Relaxed structures: BaPtGa3

Films of BaPtGa3 with (100) faces were cut to different thicknesses. Each has the bulk's composition, and bare surfaces. The in-plane lattice was held at the bulk's, and all atoms relaxed.

The (100) surface of BaPtGa3 (I4mm), 6.7 Å film, relaxed in r2SCAN:
15
Lattice="10.7153 0 0 0 4.5115 0 0 0 17.4734" pbc="T T F"
Ba 5.355 2.256 6.343
Ga 8.198 0 6.396
Ga 1.159 2.256 6.489
Ga 2.559 0 6.615
Pt 9.316 2.256 6.643
Pt 3.985 0 8.737
Ga 6.483 0 8.737
Ba 10.623 0 8.737
Ga 2.691 2.256 8.737
Ga 7.923 2.256 8.737
Pt 9.316 2.256 10.831
Ga 2.559 0 10.859
Ga 1.159 2.256 10.985
Ga 8.198 0 11.077
Ba 5.355 2.256 11.13

The (100) surface of BaPtGa3 (I4mm), 6.7 Å film, relaxed in PBEsol:
15
Lattice="10.6216 0 0 0 4.4731 0 0 0 17.4734" pbc="T T F"
Ba 5.304 2.237 6.395
Ga 8.117 0 6.456
Ga 1.144 2.237 6.483
Ga 2.549 0 6.617
Pt 9.24 2.237 6.656
Pt 3.952 0 8.737
Ga 6.427 0 8.737
Ba 10.544 0 8.737
Ga 2.654 2.237 8.737
Ga 7.853 2.237 8.737
Pt 9.24 2.237 10.817
Ga 2.549 0 10.856
Ga 8.117 0 11.018
Ga 1.144 2.237 10.99
Ba 5.304 2.237 11.078

The (100) surface of BaPtGa3 (I4mm), 8.9 Å film, relaxed in r2SCAN:
20
Lattice="10.7153 0 0 0 4.5115 0 0 0 19.7101" pbc="T T F"
Ba 5.371 2.256 6.327
Ga 8.254 0 6.399
Ga 2.547 0 6.481
Ga 1.164 2.256 6.48
Pt 9.328 2.256 6.696
Pt 3.916 0 8.61
Ga 6.479 0 8.596
Ba 10.663 0 8.797
Ga 2.634 2.256 8.761
Ga 8.016 2.256 8.848
Ga 2.659 0 10.862
Ga 7.992 0 10.949
Ba 5.305 2.256 10.913
Ga 1.122 2.256 11.114
Pt 9.274 2.256 11.1
Pt 3.97 0 13.014
Ga 6.521 0 13.23
Ga 7.905 2.256 13.229
Ga 2.897 2.256 13.311
Ba 0.013 0 13.384

The (100) surface of BaPtGa3 (I4mm), 8.9 Å film, relaxed in PBEsol:
20
Lattice="10.6216 0 0 0 4.4731 0 0 0 19.7101" pbc="T T F"
Ga 8.162 0 6.44
Ba 5.331 2.237 6.389
Ga 2.53 0 6.498
Ga 1.134 2.237 6.479
Pt 9.238 2.237 6.715
Pt 3.899 0 8.611
Ga 6.426 0 8.628
Ba 10.571 0 8.791
Ga 2.623 2.237 8.756
Ga 7.948 2.237 8.871
Ga 2.638 0 10.839
Ba 5.26 2.237 10.919
Ga 7.934 0 10.954
Ga 1.115 2.237 11.082
Pt 9.21 2.237 11.099
Pt 3.927 0 12.995
Ga 6.445 0 13.231
Ga 7.841 2.237 13.212
Ba 0.02 0 13.321
Ga 2.851 2.237 13.27

The (100) surface of BaPtGa3 (I4mm), 11.2 Å film, relaxed in r2SCAN:
25
Lattice="10.7153 0 0 0 4.5115 0 0 0 21.9468" pbc="T T F"
Ga 8.26 0 6.306
Ba 5.353 2.256 6.302
Ga 2.576 0 6.519
Ga 1.153 2.256 6.46
Pt 9.329 2.256 6.577
Ga 6.473 0 8.623
Pt 3.934 0 8.671
Ga 2.677 2.256 8.732
Ga 7.999 2.256 8.714
Ba 10.663 0 8.754
Ga 2.721 0 10.973
Ga 8.015 0 10.973
Ga 1.118 2.256 10.973
Ba 5.34 2.256 10.973
Pt 9.224 2.256 10.973
Ba 10.663 0 13.193
Ga 2.677 2.256 13.215
Ga 7.999 2.256 13.232
Pt 3.934 0 13.276
Ga 6.473 0 13.323
Ga 2.576 0 15.427
Pt 9.329 2.256 15.37
Ga 1.153 2.256 15.487
Ga 8.26 0 15.641
Ba 5.353 2.256 15.645

The (100) surface of BaPtGa3 (I4mm), 11.2 Å film, relaxed in PBEsol:
25
Lattice="10.6216 0 0 0 4.4731 0 0 0 21.9468" pbc="T T F"
Ga 8.159 0 6.372
Ba 5.311 2.237 6.382
Ga 1.129 2.237 6.476
Ga 2.561 0 6.551
Pt 9.237 2.237 6.607
Pt 3.91 0 8.691
Ga 6.421 0 8.657
Ba 10.574 0 8.759
Ga 2.652 2.237 8.751
Ga 7.936 2.237 8.751
Ga 2.699 0 10.973
Ga 7.946 0 10.973
Ga 1.104 2.237 10.973
Ba 5.295 2.237 10.973
Pt 9.177 2.237 10.973
Ba 10.574 0 13.188
Ga 2.652 2.237 13.196
Ga 7.936 2.237 13.195
Pt 3.91 0 13.256
Ga 6.421 0 13.29
Pt 9.237 2.237 15.339
Ga 2.561 0 15.396
Ga 1.129 2.237 15.471
Ga 8.159 0 15.575
Ba 5.311 2.237 15.564

The (100) surface of BaPtGa3 (I4mm), 13.4 Å film, relaxed in r2SCAN:
30
Lattice="10.7153 0 0 0 4.5115 0 0 0 24.1835" pbc="T T F"
Ga 8.244 0 6.328
Ba 5.38 2.256 6.281
Ga 1.16 2.256 6.449
Ga 2.551 0 6.485
Pt 9.335 2.256 6.627
Pt 3.945 0 8.597
Ga 6.477 0 8.606
Ga 2.686 2.256 8.712
Ba 10.653 0 8.757
Ga 7.983 2.256 8.754
Ga 2.718 0 10.861
Ga 8.005 0 10.929
Ga 1.143 2.256 10.995
Ba 5.35 2.256 10.973
Pt 9.249 2.256 10.999
Pt 3.892 0 13.184
Ga 6.501 0 13.188
Ba 10.708 0 13.21
Ga 2.648 2.256 13.254
Ga 8.076 2.256 13.323
Ga 2.625 0 15.43
Ba 5.296 2.256 15.426
Ga 8.044 0 15.471
Ga 1.12 2.256 15.577
Pt 9.303 2.256 15.586
Pt 3.978 0 17.557
Ga 6.518 0 17.735
Ga 7.909 2.256 17.699
Ba 0.022 0 17.903
Ga 2.886 2.256 17.856

The (100) surface of BaPtGa3 (I4mm), 13.4 Å film, relaxed in PBEsol:
30
Lattice="10.6216 0 0 0 4.4731 0 0 0 24.1835" pbc="T T F"
Ga 8.143 0 6.4
Ba 5.336 2.237 6.366
Ga 2.534 0 6.524
Ga 1.132 2.237 6.474
Pt 9.242 2.237 6.664
Pt 3.92 0 8.626
Ga 6.424 0 8.648
Ga 2.658 2.237 8.739
Ba 10.563 0 8.774
Ga 7.92 2.237 8.798
Ga 2.698 0 10.876
Ga 7.942 0 10.953
Ga 1.124 2.237 10.993
Ba 5.312 2.237 10.982
Pt 9.19 2.237 11.015
Ba 0.001 0 13.202
Pt 3.88 0 13.168
Ga 6.435 0 13.191
Ga 2.631 2.237 13.23
Ga 8.009 2.237 13.307
Ga 2.61 0 15.386
Ga 7.969 0 15.445
Ba 5.252 2.237 15.409
Ga 1.113 2.237 15.536
Pt 9.231 2.237 15.557
Pt 3.931 0 17.519
Ga 6.443 0 17.709
Ga 7.845 2.237 17.659
Ba 0.025 0 17.817
Ga 2.832 2.237 17.784
